Relaxed structures: CeAgSi2

Films of CeAgSi2 with (001) faces were cut to different thicknesses. Each has the bulk's composition, and bare surfaces. The in-plane lattice was held at the bulk's, and all atoms relaxed.

The (001) surface of CeAgSi2 (Cmcm), 4.1 Å film, spin-polarized, relaxed in PBEsol:
8
Lattice="4.1281 0 0 -2.0641 8.7593 0 0 0 15.0644" pbc="T T F"
Ag 2.064 4.521 6.467
Si 0 8.276 6.453
Ce 0 1.623 6.673
Si 0 5.919 6.715
Si 2.064 2.84 8.349
Ce 2.064 7.137 8.391
Si 2.064 0.483 8.612
Ag 0 4.238 8.597

The (001) surface of CeAgSi2 (Cmcm), 6.2 Å film, spin-polarized, relaxed in PBEsol:
12
Lattice="4.1281 0 0 -2.0641 8.7593 0 0 0 17.1287" pbc="T T F"
Ag 2.064 4.483 6.533
Si 0 5.859 6.467
Si 0 8.208 6.463
Ce 0 1.652 6.651
Si 2.064 0.51 8.564
Si 2.064 2.836 8.564
Ag 0 4.382 8.564
Ce 2.064 7.08 8.564
Ce 0 1.652 10.478
Ag 2.064 4.483 10.596
Si 0 5.859 10.661
Si 0 8.208 10.665
